Relaxed structures: TaFe2Al

In TaFe2Al, one Al atom in 8 was replaced by Sn or Pb. All runs used one cell of 32 atoms, in which the atoms and the lattice relaxed.

TaFe2Al (P4/mmm), relaxed in r2SCAN:
{"group": "P4/mmm", "cell": {"a": 4.116, "c": 2.994}, "sites": [["Al", "1c", 0.5, 0.5, 0], ["Fe", "2e", 0, 0.5, 0.5], ["Ta", "1a", 0, 0, 0]]}

TaFe2Al (P4/mmm), relaxed in PBEsol:
{"group": "P4/mmm", "cell": {"a": 4.093, "c": 2.994}, "sites": [["Al", "1c", 0.5, 0.5, 0], ["Fe", "2e", 0, 0.5, 0.5], ["Ta", "1a", 0, 0, 0]]}

Sn substituting for Al in TaFe2Al (P4/mmm), 1 in 8, relaxed in r2SCAN:
{"group": "I4/mmm", "cell": {"a": 8.268, "c": 12.032}, "sites": [["Al", "2a", 0, 0, 0], ["Al", "4c", 0, 0.5, 0], ["Al", "4d", 0, 0.5, 0.25], ["Al", "4e", 0, 0, 0.2461], ["Fe", "16n", 0, 0.25, 0.125], ["Fe", "16n", 0, 0.2534, 0.3731], ["Sn", "2b", 0, 0, 0.5], ["Ta", "8f", 0.25, 0.25, 0.25], ["Ta", "8h", 0.2469, 0.2469, 0]]}

Sn substituting for Al in TaFe2Al (P4/mmm), 1 in 8, relaxed in PBEsol:
{"group": "I4/mmm", "cell": {"a": 8.203, "c": 12.091}, "sites": [["Al", "2a", 0, 0, 0], ["Al", "4c", 0, 0.5, 0], ["Al", "4d", 0, 0.5, 0.25], ["Al", "4e", 0, 0, 0.2463], ["Fe", "16n", 0, 0.2501, 0.1249], ["Fe", "16n", 0, 0.2533, 0.3728], ["Sn", "2b", 0, 0, 0.5], ["Ta", "8f", 0.25, 0.25, 0.25], ["Ta", "8h", 0.2469, 0.2469, 0]]}

Pb substituting for Al in TaFe2Al (P4/mmm), 1 in 8, relaxed in r2SCAN:
{"group": "I4/mmm", "cell": {"a": 8.284, "c": 12.062}, "sites": [["Al", "2a", 0, 0, 0], ["Al", "4c", 0, 0.5, 0], ["Al", "4d", 0, 0.5, 0.25], ["Al", "4e", 0, 0, 0.2444], ["Fe", "16n", 0, 0.2498, 0.1248], ["Fe", "16n", 0, 0.2556, 0.3718], ["Pb", "2b", 0, 0, 0.5], ["Ta", "8f", 0.25, 0.25, 0.25], ["Ta", "8h", 0.2461, 0.2461, 0]]}

Pb substituting for Al in TaFe2Al (P4/mmm), 1 in 8, relaxed in PBEsol:
{"group": "I4/mmm", "cell": {"a": 8.216, "c": 12.127}, "sites": [["Al", "2b", 0, 0, 0.5], ["Al", "4c", 0, 0.5, 0], ["Al", "4d", 0, 0.5, 0.25], ["Al", "4e", 0, 0, 0.2553], ["Fe", "16n", 0, 0.25, 0.3753], ["Fe", "16n", 0, 0.2553, 0.1286], ["Pb", "2a", 0, 0, 0], ["Ta", "8f", 0.25, 0.25, 0.25], ["Ta", "8h", 0.2461, 0.2461, 0.5]]}
